Relaxed structures: MnSnO3

Shear strain was applied to MnSnO3 between [11-20] and [0001]. The strain is the decrease of the right angle between them, in hundredths of a radian. Only the atoms relaxed in the strained cells.

MnSnO3 (R-3), spin-polarized, not the ground state, relaxed in PBEsol (VASP):
{"group": "R-3", "cell": {"a": 5.375, "c": 14.351}, "sites": [["Mn", "6c", 0, 0, 0.3636], ["O", "18f", 0.0125, 0.7058, 0.7524], ["Sn", "6c", 0, 0, 0.1502]]}

MnSnO3 (R-3), +0.75% shear strain between [11-20] and [0001], spin-polarized, not the ground state, relaxed in PBEsol (VASP):
{"group": "P-1", "cell": {"a": 5.375, "b": 5.375, "c": 5.685, "alpha": 89.82, "beta": 61.99, "gamma": 60.0}, "sites": [["Mn", "2i", 0.272, 0.3645, 0.0907], ["O", "2i", 0.187, 0.7656, 0.2578], ["O", "2i", 0.2117, 0.553, 0.7428], ["O", "2i", 0.4923, 0.9532, 0.7433], ["Sn", "2i", 0.3003, 0.8498, 0.5495]]}

MnSnO3 (R-3), +1.5% shear strain between [11-20] and [0001], spin-polarized, not the ground state, relaxed in PBEsol (VASP):
{"group": "P-1", "cell": {"a": 5.376, "b": 5.376, "c": 5.668, "alpha": 89.64, "beta": 62.11, "gamma": 60.0}, "sites": [["Mn", "2i", 0.2711, 0.3654, 0.0908], ["O", "2i", 0.1854, 0.7663, 0.2584], ["O", "2i", 0.2128, 0.5517, 0.7428], ["O", "2i", 0.4923, 0.9529, 0.7439], ["Sn", "2i", 0.3004, 0.8497, 0.5494]]}

MnSnO3 (R-3), +2.25% shear strain between [11-20] and [0001], spin-polarized, not the ground state, relaxed in PBEsol (VASP):
{"group": "P-1", "cell": {"a": 5.376, "b": 5.376, "c": 5.651, "alpha": 89.46, "beta": 62.22, "gamma": 60.0}, "sites": [["Mn", "2i", 0.2702, 0.3664, 0.091], ["O", "2i", 0.1837, 0.767, 0.259], ["O", "2i", 0.2139, 0.5505, 0.7428], ["O", "2i", 0.4923, 0.9526, 0.7444], ["Sn", "2i", 0.3004, 0.8497, 0.5493]]}
